Relaxed structures: InAl4As2Sb3

The amount of S in InAl4As2Sb3 was varied, by putting it in place of one As atom (site 1 of 2) in cells of 70, 40 and 20 atoms. In each cell the atoms and the lattice relaxed.

InAl4As2Sb3 (R3m), relaxed in PBEsol:
{"group": "R3m", "cell": {"a": 4.266, "c": 52.444}, "sites": [["Al", "3a", 0, 0, 0.0054], ["Al", "3a", 0, 0, 0.1948], ["Al", "3a", 0, 0, 0.399], ["Al", "3a", 0, 0, 0.801], ["As", "3a", 0, 0, 0.1478], ["As", "3a", 0, 0, 0.352], ["In", "3a", 0, 0, 0.5991], ["Sb", "3a", 0, 0, 0.5459], ["Sb", "3a", 0, 0, 0.7503], ["Sb", "3a", 0, 0, 0.9548]]}

InAl4As2Sb3 (R3m), relaxed in r2SCAN+rVV10:
{"group": "R3m", "cell": {"a": 4.263, "c": 52.462}, "sites": [["Al", "3a", 0, 0, 0.0052], ["Al", "3a", 0, 0, 0.1948], ["Al", "3a", 0, 0, 0.399], ["Al", "3a", 0, 0, 0.8009], ["As", "3a", 0, 0, 0.1479], ["As", "3a", 0, 0, 0.352], ["In", "3a", 0, 0, 0.5992], ["Sb", "3a", 0, 0, 0.5459], ["Sb", "3a", 0, 0, 0.7503], ["Sb", "3a", 0, 0, 0.9548]]}

InAl4As2Sb3 (R3m), relaxed in HSE06:
{"group": "R3m", "cell": {"a": 4.277, "c": 52.553}, "sites": [["Al", "3a", 0, 0, 0.0051], ["Al", "3a", 0, 0, 0.1949], ["Al", "3a", 0, 0, 0.399], ["Al", "3a", 0, 0, 0.8009], ["As", "3a", 0, 0, 0.1479], ["As", "3a", 0, 0, 0.352], ["In", "3a", 0, 0, 0.5993], ["Sb", "3a", 0, 0, 0.5459], ["Sb", "3a", 0, 0, 0.7502], ["Sb", "3a", 0, 0, 0.9547]]}

InAl4As2Sb3 (R3m), relaxed in r2SCAN0:
{"group": "R3m", "cell": {"a": 4.254, "c": 52.335}, "sites": [["Al", "3a", 0, 0, 0.1991], ["Al", "3a", 0, 0, 0.601], ["Al", "3a", 0, 0, 0.8051], ["Al", "3a", 0, 0, 0.9949], ["As", "3a", 0, 0, 0.648], ["As", "3a", 0, 0, 0.852], ["In", "3a", 0, 0, 0.4007], ["Sb", "3a", 0, 0, 0.0454], ["Sb", "3a", 0, 0, 0.2498], ["Sb", "3a", 0, 0, 0.454]]}

S substituting for As (site 1 of 2) in InAl4As2Sb3 (R3m), 7.14% S, relaxed in r2SCAN:
{"group": "R3", "cell": {"a": 11.35, "c": 52.399}, "sites": [["Al", "3a", 0, 0, 0.1375], ["Al", "3a", 0, 0, 0.3415], ["Al", "3a", 0, 0, 0.7446], ["Al", "3a", 0, 0, 0.9482], ["Al", "9b", 0.047, 0.8094, 0.4103], ["Al", "9b", 0.0474, 0.8093, 0.6149], ["Al", "9b", 0.0482, 0.81, 0.0081], ["Al", "9b", 0.0483, 0.8057, 0.8041], ["Al", "9b", 0.1422, 0.4291, 0.9482], ["Al", "9b", 0.1427, 0.428, 0.1376], ["Al", "9b", 0.1437, 0.4291, 0.7436], ["Al", "9b", 0.144, 0.43, 0.3418], ["As", "3a", 0, 0, 0.9951], ["As", "9b", 0.0476, 0.8093, 0.6619], ["As", "9b", 0.0485, 0.8102, 0.4574], ["As", "9b", 0.1418, 0.4288, 0.9953], ["As", "9b", 0.1424, 0.4279, 0.7907], ["In", "3a", 0, 0, 0.5438], ["In", "9b", 0.0455, 0.8077, 0.21], ["In", "9b", 0.1411, 0.4269, 0.5438], ["S", "3a", 0, 0, 0.7904], ["Sb", "3a", 0, 0, 0.188], ["Sb", "3a", 0, 0, 0.3925], ["Sb", "3a", 0, 0, 0.5973], ["Sb", "9b", 0.0464, 0.8086, 0.2637], ["Sb", "9b", 0.0465, 0.8119, 0.8544], ["Sb", "9b", 0.0481, 0.8097, 0.0591], ["Sb", "9b", 0.1427, 0.4284, 0.5972], ["Sb", "9b", 0.1436, 0.4295, 0.3932], ["Sb", "9b", 0.1439, 0.4284, 0.1881]]}

S substituting for As (site 1 of 2) in InAl4As2Sb3 (R3m), 7.14% S, relaxed in PBEsol:
{"group": "R3", "cell": {"a": 11.318, "c": 52.206}, "sites": [["Al", "3a", 0, 0, 0.091], ["Al", "3a", 0, 0, 0.2803], ["Al", "3a", 0, 0, 0.4843], ["Al", "3a", 0, 0, 0.8875], ["Al", "9b", 0.047, 0.8094, 0.5532], ["Al", "9b", 0.0473, 0.8092, 0.7577], ["Al", "9b", 0.0479, 0.8069, 0.9468], ["Al", "9b", 0.0484, 0.81, 0.1509], ["Al", "9b", 0.1422, 0.4295, 0.091], ["Al", "9b", 0.1429, 0.4278, 0.2804], ["Al", "9b", 0.1438, 0.4292, 0.8865], ["Al", "9b", 0.1441, 0.4301, 0.4846], ["As", "3a", 0, 0, 0.1381], ["As", "9b", 0.0475, 0.8092, 0.8049], ["As", "9b", 0.049, 0.8105, 0.6004], ["As", "9b", 0.1417, 0.4289, 0.1383], ["As", "9b", 0.1425, 0.4277, 0.9337], ["In", "3a", 0, 0, 0.6867], ["In", "9b", 0.0455, 0.8077, 0.3528], ["In", "9b", 0.1415, 0.4268, 0.6867], ["S", "3a", 0, 0, 0.9335], ["Sb", "3a", 0, 0, 0.3309], ["Sb", "3a", 0, 0, 0.5353], ["Sb", "3a", 0, 0, 0.7401], ["Sb", "9b", 0.0461, 0.8083, 0.4064], ["Sb", "9b", 0.047, 0.8125, 0.9973], ["Sb", "9b", 0.0481, 0.8097, 0.2019], ["Sb", "9b", 0.1425, 0.4284, 0.7401], ["Sb", "9b", 0.1435, 0.4295, 0.536], ["Sb", "9b", 0.1438, 0.4285, 0.331]]}

S substituting for As (site 1 of 2) in InAl4As2Sb3 (R3m), 7.14% S, relaxed in r2SCAN+rVV10:
{"group": "R3", "cell": {"a": 11.305, "c": 52.258}, "sites": [["Al", "3a", 0, 0, 0.091], ["Al", "3a", 0, 0, 0.2804], ["Al", "3a", 0, 0, 0.4845], ["Al", "3a", 0, 0, 0.8876], ["Al", "9b", 0.047, 0.8094, 0.5533], ["Al", "9b", 0.0473, 0.8094, 0.7577], ["Al", "9b", 0.0482, 0.8099, 0.1511], ["Al", "9b", 0.0483, 0.806, 0.9468], ["Al", "9b", 0.1422, 0.4292, 0.091], ["Al", "9b", 0.1428, 0.428, 0.2804], ["Al", "9b", 0.1437, 0.4292, 0.8866], ["Al", "9b", 0.144, 0.43, 0.4848], ["As", "3a", 0, 0, 0.138], ["As", "9b", 0.0476, 0.8094, 0.8048], ["As", "9b", 0.0485, 0.8103, 0.6003], ["As", "9b", 0.1418, 0.4287, 0.1381], ["As", "9b", 0.1424, 0.428, 0.9336], ["In", "3a", 0, 0, 0.6866], ["In", "9b", 0.0452, 0.8075, 0.3529], ["In", "9b", 0.1411, 0.4269, 0.6867], ["S", "3a", 0, 0, 0.9333], ["Sb", "3a", 0, 0, 0.3308], ["Sb", "3a", 0, 0, 0.5354], ["Sb", "3a", 0, 0, 0.74], ["Sb", "9b", 0.0463, 0.8086, 0.4065], ["Sb", "9b", 0.0465, 0.812, 0.9972], ["Sb", "9b", 0.048, 0.8097, 0.202], ["Sb", "9b", 0.1427, 0.4283, 0.74], ["Sb", "9b", 0.1436, 0.4295, 0.5361], ["Sb", "9b", 0.1439, 0.4282, 0.3309]]}

S substituting for As (site 1 of 2) in InAl4As2Sb3 (R3m), 7.14% S, relaxed in HSE06:
{"group": "R3", "cell": {"a": 11.34, "c": 52.361}, "sites": [["Al", "3a", 0, 0, 0.1733], ["Al", "3a", 0, 0, 0.3767], ["Al", "3a", 0, 0, 0.5661], ["Al", "3a", 0, 0, 0.7701], ["Al", "9b", 0.047, 0.8094, 0.8389], ["Al", "9b", 0.0474, 0.8093, 0.0434], ["Al", "9b", 0.0482, 0.8059, 0.2327], ["Al", "9b", 0.0482, 0.81, 0.4368], ["Al", "9b", 0.1423, 0.4292, 0.3767], ["Al", "9b", 0.1428, 0.428, 0.5662], ["Al", "9b", 0.1437, 0.4291, 0.1722], ["Al", "9b", 0.144, 0.43, 0.7704], ["As", "3a", 0, 0, 0.4237], ["As", "9b", 0.0476, 0.8093, 0.0905], ["As", "9b", 0.0486, 0.8104, 0.886], ["As", "9b", 0.1418, 0.4288, 0.4238], ["As", "9b", 0.1424, 0.4279, 0.2193], ["In", "3a", 0, 0, 0.9724], ["In", "9b", 0.0456, 0.8079, 0.6385], ["In", "9b", 0.1413, 0.4269, 0.9723], ["S", "3a", 0, 0, 0.219], ["Sb", "3a", 0, 0, 0.0258], ["Sb", "3a", 0, 0, 0.6167], ["Sb", "3a", 0, 0, 0.8211], ["Sb", "9b", 0.0464, 0.8086, 0.6922], ["Sb", "9b", 0.0468, 0.812, 0.2831], ["Sb", "9b", 0.048, 0.8097, 0.4877], ["Sb", "9b", 0.1427, 0.4284, 0.0257], ["Sb", "9b", 0.1436, 0.4296, 0.8218], ["Sb", "9b", 0.1439, 0.4285, 0.6168]]}

S substituting for As (site 1 of 2) in InAl4As2Sb3 (R3m), 12.5% S, spin-polarized, relaxed in r2SCAN:
{"group": "R3m", "cell": {"a": 8.588, "c": 52.264}, "sites": [["Al", "3a", 0, 0, 0.1021], ["Al", "3a", 0, 0, 0.3058], ["Al", "3a", 0, 0, 0.4949], ["Al", "3a", 0, 0, 0.6986], ["Al", "9b", 0.002, 0.501, 0.6992], ["Al", "9b", 0.0045, 0.5022, 0.4941], ["Al", "9b", 0.1671, 0.3342, 0.4342], ["Al", "9b", 0.1674, 0.3348, 0.6385], ["As", "3a", 0, 0, 0.3531], ["As", "9b", 0.1667, 0.3335, 0.4812], ["As", "9b", 0.1669, 0.3339, 0.6857], ["In", "3a", 0, 0, 0.8994], ["In", "9b", 0.0004, 0.5002, 0.9009], ["S", "3a", 0, 0, 0.1475], ["Sb", "3a", 0, 0, 0.5455], ["Sb", "3a", 0, 0, 0.7496], ["Sb", "3a", 0, 0, 0.9536], ["Sb", "9b", 0.0007, 0.5003, 0.9545], ["Sb", "9b", 0.0018, 0.5009, 0.7505], ["Sb", "9b", 0.1683, 0.3366, 0.878]]}

S substituting for As (site 1 of 2) in InAl4As2Sb3 (R3m), 12.5% S, spin-polarized, relaxed in PBEsol:
{"group": "R3m", "cell": {"a": 8.563, "c": 52.03}, "sites": [["Al", "3a", 0, 0, 0.0054], ["Al", "3a", 0, 0, 0.194], ["Al", "3a", 0, 0, 0.3978], ["Al", "3a", 0, 0, 0.8017], ["Al", "9b", 0.0011, 0.5005, 0.3992], ["Al", "9b", 0.0023, 0.5012, 0.1949], ["Al", "9b", 0.1678, 0.3357, 0.1343], ["Al", "9b", 0.1685, 0.337, 0.3392], ["As", "3a", 0, 0, 0.1466], ["As", "9b", 0.0001, 0.5001, 0.352], ["As", "9b", 0.0009, 0.5005, 0.1476], ["In", "3a", 0, 0, 0.6011], ["In", "9b", 0.0005, 0.5002, 0.599], ["S", "3a", 0, 0, 0.3522], ["Sb", "3a", 0, 0, 0.547], ["Sb", "3a", 0, 0, 0.7505], ["Sb", "3a", 0, 0, 0.9545], ["Sb", "9b", 0.0048, 0.5024, 0.9553], ["Sb", "9b", 0.167, 0.334, 0.8787], ["Sb", "9b", 0.1676, 0.3353, 0.0829]]}

S substituting for As (site 1 of 2) in InAl4As2Sb3 (R3m), 12.5% S, spin-polarized, relaxed in r2SCAN+rVV10:
{"group": "R3m", "cell": {"a": 8.556, "c": 52.088}, "sites": [["Al", "3a", 0, 0, 0.0052], ["Al", "3a", 0, 0, 0.1941], ["Al", "3a", 0, 0, 0.3978], ["Al", "3a", 0, 0, 0.8015], ["Al", "9b", 0.0009, 0.5005, 0.3991], ["Al", "9b", 0.0017, 0.5008, 0.1949], ["Al", "9b", 0.1678, 0.3355, 0.1342], ["Al", "9b", 0.1688, 0.3376, 0.3393], ["As", "3a", 0, 0, 0.1468], ["As", "9b", 0.0002, 0.5001, 0.3521], ["As", "9b", 0.0007, 0.5003, 0.1477], ["In", "3a", 0, 0, 0.6007], ["In", "9b", 0.1668, 0.3336, 0.9324], ["S", "3a", 0, 0, 0.3523], ["Sb", "3a", 0, 0, 0.5466], ["Sb", "3a", 0, 0, 0.7504], ["Sb", "3a", 0, 0, 0.9545], ["Sb", "9b", 0.0036, 0.5018, 0.9554], ["Sb", "9b", 0.167, 0.334, 0.8788], ["Sb", "9b", 0.1676, 0.3353, 0.0828]]}

S substituting for As (site 1 of 2) in InAl4As2Sb3 (R3m), 12.5% S, spin-polarized, relaxed in HSE06:
{"group": "R3m", "cell": {"a": 8.579, "c": 52.254}, "sites": [["Al", "3a", 0, 0, 0.1023], ["Al", "3a", 0, 0, 0.3057], ["Al", "3a", 0, 0, 0.4951], ["Al", "3a", 0, 0, 0.6988], ["Al", "9b", 0.002, 0.501, 0.6992], ["Al", "9b", 0.0039, 0.5019, 0.494], ["Al", "9b", 0.167, 0.3339, 0.4342], ["Al", "9b", 0.1673, 0.3346, 0.6384], ["As", "3a", 0, 0, 0.3531], ["As", "9b", 0.0003, 0.5002, 0.1479], ["As", "9b", 0.1668, 0.3337, 0.6856], ["In", "3a", 0, 0, 0.8995], ["In", "9b", 0.0009, 0.5005, 0.9007], ["S", "3a", 0, 0, 0.1476], ["Sb", "3a", 0, 0, 0.5457], ["Sb", "3a", 0, 0, 0.7498], ["Sb", "3a", 0, 0, 0.9536], ["Sb", "9b", 0.0007, 0.5004, 0.9543], ["Sb", "9b", 0.002, 0.501, 0.7505], ["Sb", "9b", 0.1679, 0.3359, 0.878]]}

S substituting for As (site 1 of 2) in InAl4As2Sb3 (R3m), 12.5% S, spin-polarized, relaxed in r2SCAN0:
{"group": "R3m", "cell": {"a": 8.535, "c": 52.021}, "sites": [["Al", "3a", 0, 0, 0.0051], ["Al", "3a", 0, 0, 0.1944], ["Al", "3a", 0, 0, 0.3977], ["Al", "3a", 0, 0, 0.8012], ["Al", "9b", 0.0006, 0.5003, 0.3991], ["Al", "9b", 0.0013, 0.5006, 0.195], ["Al", "9b", 0.1676, 0.3351, 0.1341], ["Al", "9b", 0.1693, 0.3386, 0.3391], ["As", "3a", 0, 0, 0.147], ["As", "9b", 0.0001, 0.5001, 0.352], ["As", "9b", 0.0003, 0.5002, 0.1478], ["In", "3a", 0, 0, 0.6004], ["In", "9b", 0.1668, 0.3336, 0.9326], ["S", "3a", 0, 0, 0.3523], ["Sb", "3a", 0, 0, 0.5464], ["Sb", "3a", 0, 0, 0.7502], ["Sb", "3a", 0, 0, 0.9545], ["Sb", "9b", 0.0026, 0.5013, 0.9552], ["Sb", "9b", 0.167, 0.3339, 0.8791], ["Sb", "9b", 0.1677, 0.3354, 0.0828]]}

S substituting for As (site 1 of 2) in InAl4As2Sb3 (R3m), 25% S, relaxed in r2SCAN:
20
Lattice="2.1523 3.7279 0 -2.1523 3.7279 0 2.1523 -1.2426 34.4273" pbc="T T T"
Sb 2.152 3.728 2.125
In 0 2.485 3.286
Sb 0 2.485 6.105
Al 0 4.971 7.022
As 0 4.971 9.491
Al 2.152 3.728 10.2
Sb 2.152 3.728 12.868
Al 0 2.485 13.792
As 0 2.485 16.262
Al 0 4.971 16.964
Sb 2.152 1.243 19.617
In 2.152 3.728 20.765
Sb 2.152 3.728 23.576
Al 0 2.485 24.49
As 0 2.485 26.962
Al 2.152 1.243 27.661
Sb 2.152 1.243 30.333
Al 2.152 3.728 31.188
S 2.152 3.728 33.491
Al 0 2.485 33.9

S substituting for As (site 1 of 2) in InAl4As2Sb3 (R3m), 25% S, relaxed in PBEsol:
20
Lattice="2.1465 3.7179 0 -2.1465 3.7179 0 2.1465 -1.2393 34.2331" pbc="T T T"
Sb 2.147 3.718 2.079
In 0 2.479 3.255
Sb 0 2.479 6.055
Al 0 4.957 6.974
As 0 4.957 9.439
Al 2.147 3.718 10.128
Sb 2.147 3.718 12.791
Al 0 2.479 13.711
As 0 2.479 16.179
Al 0 4.957 16.849
Sb 2.147 1.239 19.507
In 2.147 3.718 20.667
Sb 2.147 3.718 23.461
Al 0 2.479 24.375
As 0 2.479 26.838
Al 2.147 1.239 27.515
Sb 2.147 1.239 30.184
Al 2.147 3.718 31.028
S 2.147 3.718 33.328
Al 0 2.479 33.645

S substituting for As (site 1 of 2) in InAl4As2Sb3 (R3m), 25% S, relaxed in r2SCAN+rVV10:
20
Lattice="2.1449 3.7151 0 -2.1449 3.7151 0 2.1449 -1.2384 34.2976" pbc="T T T"
Sb 2.145 3.715 2.112
In 0 2.477 3.271
Sb 0 2.477 6.075
Al 0 4.954 6.991
As 0 4.954 9.454
Al 2.145 3.715 10.157
Sb 2.145 3.715 12.817
Al 0 2.477 13.741
As 0 2.477 16.204
Al 0 4.954 16.9
Sb 2.145 1.238 19.544
In 2.145 3.715 20.69
Sb 2.145 3.715 23.488
Al 0 2.477 24.4
As 0 2.477 26.866
Al 2.145 1.238 27.557
Sb 2.145 1.238 30.221
Al 2.145 3.715 31.073
S 2.145 3.715 33.373
Al 0 2.477 33.765

S substituting for As (site 1 of 2) in InAl4As2Sb3 (R3m), 25% S, relaxed in HSE06:
20
Lattice="2.1515 3.7265 0 -2.1515 3.7265 0 2.1515 -1.2422 34.4148" pbc="T T T"
Sb 2.152 3.727 2.139
In 0 2.484 3.295
Sb 0 2.484 6.104
Al 0 4.969 7.026
As 0 4.969 9.492
Al 2.152 3.727 10.198
Sb 2.152 3.727 12.864
Al 0 2.484 13.787
As 0 2.484 16.257
Al 0 4.969 16.955
Sb 2.152 1.242 19.612
In 2.152 3.727 20.751
Sb 2.152 3.727 23.563
Al 0 2.484 24.475
As 0 2.484 26.951
Al 2.152 1.242 27.626
Sb 2.152 1.242 30.313
Al 2.152 3.727 31.168
S 2.152 3.727 33.478
Al 0 2.484 33.904
